Relaxed structures: BaSrGa2Al2

One point defect at a time was put into BaSrGa2Al2: Ga vacancy (site 1 of 2); Ga vacancy (site 2 of 2); H interstitial. The perfect cell has 24 atoms. Its lattice was held, and the atoms relaxed.

BaSrGa2Al2 (P4mm), relaxed in r2SCAN:
{"group": "P4mm", "cell": {"a": 4.445, "c": 8.04}, "sites": [["Al", "2c", 0, 0.5, 0.3291], ["Ba", "1a", 0, 0, 0.9965], ["Ga", "1a", 0, 0, 0.5262], ["Ga", "1b", 0.5, 0.5, 0.1356], ["Sr", "1b", 0.5, 0.5, 0.6405]]}

BaSrGa2Al2 (P4mm), relaxed in PBEsol:
{"group": "P4mm", "cell": {"a": 4.415, "c": 7.867}, "sites": [["Al", "2c", 0, 0.5, 0.3286], ["Ba", "1b", 0.5, 0.5, 0.9962], ["Ga", "1a", 0, 0, 0.1292], ["Ga", "1b", 0.5, 0.5, 0.5298], ["Sr", "1a", 0, 0, 0.6447]]}

BaSrGa2Al2 (P4mm), relaxed in r2SCAN+SOC:
{"group": "P4mm", "cell": {"a": 4.446, "c": 8.033}, "sites": [["Al", "2c", 0, 0.5, 0.3291], ["Ba", "1b", 0.5, 0.5, 0.9966], ["Ga", "1a", 0, 0, 0.1354], ["Ga", "1b", 0.5, 0.5, 0.5263], ["Sr", "1a", 0, 0, 0.6404]]}

A neutral Ga vacancy (site 1 of 2) in BaSrGa2Al2 (P4mm), 24-atom cell, relaxed in r2SCAN:
{"group": "I4mm", "cell": {"a": 8.89, "c": 16.08}, "sites": [["Al", "8d", 0, 0.2403, 0.3327], ["Al", "8d", 0, 0.2554, 0.8364], ["Ba", "2a", 0, 0, 0.5072], ["Ba", "2a", 0, 0, 0.9951], ["Ba", "4b", 0, 0.5, 0.0028], ["Ga", "2a", 0, 0, 0.7429], ["Ga", "4b", 0, 0.5, 0.2369], ["Ga", "8c", 0.2473, 0.2473, 0.4307], ["Sr", "8c", 0.2456, 0.2456, 0.6818]]}

A neutral Ga vacancy (site 1 of 2) in BaSrGa2Al2 (P4mm), 24-atom cell, relaxed in PBEsol:
{"group": "I4mm", "cell": {"a": 8.829, "c": 15.733}, "sites": [["Al", "8d", 0, 0.2382, 0.3327], ["Al", "8d", 0, 0.2551, 0.8367], ["Ba", "2a", 0, 0, 0.5086], ["Ba", "2a", 0, 0, 0.9959], ["Ba", "4b", 0, 0.5, 0.0025], ["Ga", "2a", 0, 0, 0.7412], ["Ga", "4b", 0, 0.5, 0.2357], ["Ga", "8c", 0.2474, 0.2474, 0.4339], ["Sr", "8c", 0.2459, 0.2459, 0.6789]]}

A neutral Ga vacancy (site 1 of 2) in BaSrGa2Al2 (P4mm), 24-atom cell, relaxed in r2SCAN+SOC:
{"group": "I4mm", "cell": {"a": 8.892, "c": 16.066}, "sites": [["Al", "8d", 0, 0.2404, 0.3327], ["Al", "8d", 0, 0.2554, 0.8364], ["Ba", "2a", 0, 0, 0.5071], ["Ba", "2a", 0, 0, 0.9951], ["Ba", "4b", 0, 0.5, 0.0027], ["Ga", "2a", 0, 0, 0.7429], ["Ga", "4b", 0, 0.5, 0.2369], ["Ga", "8c", 0.2473, 0.2473, 0.4308], ["Sr", "8c", 0.2456, 0.2456, 0.6817]]}

A neutral Ga vacancy (site 2 of 2) in BaSrGa2Al2 (P4mm), 24-atom cell, relaxed in r2SCAN:
{"group": "I4mm", "cell": {"a": 8.89, "c": 16.08}, "sites": [["Al", "8d", 0, 0.2449, 0.5858], ["Al", "8d", 0, 0.2544, 0.0857], ["Ba", "8c", 0.2491, 0.2491, 0.7493], ["Ga", "2a", 0, 0, 0.1804], ["Ga", "4b", 0, 0.5, 0.1821], ["Ga", "8c", 0.2489, 0.2489, 0.4879], ["Sr", "2a", 0, 0, 0.4262], ["Sr", "2a", 0, 0, 0.9399], ["Sr", "4b", 0, 0.5, 0.4275]]}

A neutral Ga vacancy (site 2 of 2) in BaSrGa2Al2 (P4mm), 24-atom cell, relaxed in PBEsol:
{"group": "I4mm", "cell": {"a": 8.829, "c": 15.733}, "sites": [["Al", "8d", 0, 0.2424, 0.5864], ["Al", "8d", 0, 0.2538, 0.0861], ["Ba", "8c", 0.2492, 0.2492, 0.7501], ["Ga", "2a", 0, 0, 0.1838], ["Ga", "4b", 0, 0.5, 0.1847], ["Ga", "8c", 0.2492, 0.2492, 0.486], ["Sr", "2a", 0, 0, 0.4232], ["Sr", "2a", 0, 0, 0.9375], ["Sr", "4b", 0, 0.5, 0.4262]]}

A neutral Ga vacancy (site 2 of 2) in BaSrGa2Al2 (P4mm), 24-atom cell, relaxed in r2SCAN+SOC:
{"group": "I4mm", "cell": {"a": 8.892, "c": 16.066}, "sites": [["Al", "8d", 0, 0.2451, 0.5858], ["Al", "8d", 0, 0.2544, 0.0857], ["Ba", "8c", 0.2492, 0.2492, 0.7493], ["Ga", "2a", 0, 0, 0.1804], ["Ga", "4b", 0, 0.5, 0.1822], ["Ga", "8c", 0.249, 0.249, 0.4879], ["Sr", "2a", 0, 0, 0.4264], ["Sr", "2a", 0, 0, 0.9398], ["Sr", "4b", 0, 0.5, 0.4275]]}

A neutral H interstitial in BaSrGa2Al2 (P4mm), 24-atom cell, relaxed in r2SCAN:
25
Lattice="0 8.8901 0 -8.8901 0 0 4.445 4.445 8.0398" pbc="T T T"
Ba -4.445 0.01 0.019
Ba -4.445 4.435 0.019
Ba 0 0.074 0.115
Ba 0 4.371 0.115
H 0 2.223 1.528
Sr -6.818 2.223 2.778
Sr -2.072 2.223 2.778
Sr -6.68 6.668 2.892
Sr -2.21 6.668 2.892
Ga -4.445 4.424 3.75
Ga -4.445 8.911 3.75
Ga 0 4.482 3.868
Ga 0 8.853 3.868
Al -2.253 4.424 5.389
Al 2.253 4.424 5.389
Al -4.445 6.668 5.368
Al 0 6.668 5.414
Al -2.253 8.911 5.389
Al 2.253 8.911 5.389
Al -4.445 11.113 5.361
Al 0 11.113 5.419
Ga -2.218 6.668 6.926
Ga 2.218 6.668 6.926
Ga -2.245 11.113 6.982
Ga 2.245 11.113 6.982

A neutral H interstitial in BaSrGa2Al2 (P4mm), 24-atom cell, relaxed in PBEsol:
25
Lattice="0 8.8294 0 -8.8294 0 0 4.4147 4.4147 7.8666" pbc="T T T"
Ba -4.415 0.011 0.02
Ba -4.415 4.404 0.02
Ba 0 0.066 0.105
Ba 0 4.349 0.105
H 0 2.207 1.489
Sr -6.757 2.207 2.699
Sr -2.073 2.207 2.699
Sr -6.634 6.622 2.798
Sr -2.195 6.622 2.798
Ga -4.415 4.397 3.646
Ga -4.415 8.847 3.646
Ga 0 4.441 3.751
Ga 0 8.803 3.751
Al -2.236 4.393 5.278
Al 2.236 4.393 5.278
Al -4.415 6.622 5.257
Al 0 6.622 5.297
Al -2.236 8.851 5.278
Al 2.236 8.851 5.278
Al -4.415 11.037 5.255
Al 0 11.037 5.306
Ga -2.205 6.622 6.826
Ga 2.205 6.622 6.826
Ga -2.227 11.037 6.88
Ga 2.227 11.037 6.88

A neutral H interstitial in BaSrGa2Al2 (P4mm), 24-atom cell, relaxed in r2SCAN+SOC:
25
Lattice="0 8.8915 0 -8.8915 0 0 4.4458 4.4458 8.033" pbc="T T T"
Ba -4.446 0.011 0.016
Ba -4.446 4.435 0.016
Ba 0 0.074 0.114
Ba 0 4.372 0.114
H 0 2.223 1.527
Sr -6.819 2.223 2.776
Sr -2.073 2.223 2.776
Sr -6.681 6.669 2.89
Sr -2.21 6.669 2.89
Ga -4.446 4.425 3.746
Ga -4.446 8.913 3.746
Ga 0 4.481 3.867
Ga 0 8.856 3.867
Al -2.254 4.424 5.385
Al 2.254 4.424 5.385
Al -4.446 6.669 5.362
Al 0 6.669 5.409
Al -2.254 8.914 5.385
Al 2.254 8.914 5.385
Al -4.446 11.114 5.357
Al 0 11.114 5.416
Ga -2.219 6.669 6.917
Ga 2.219 6.669 6.917
Ga -2.246 11.114 6.978
Ga 2.246 11.114 6.978
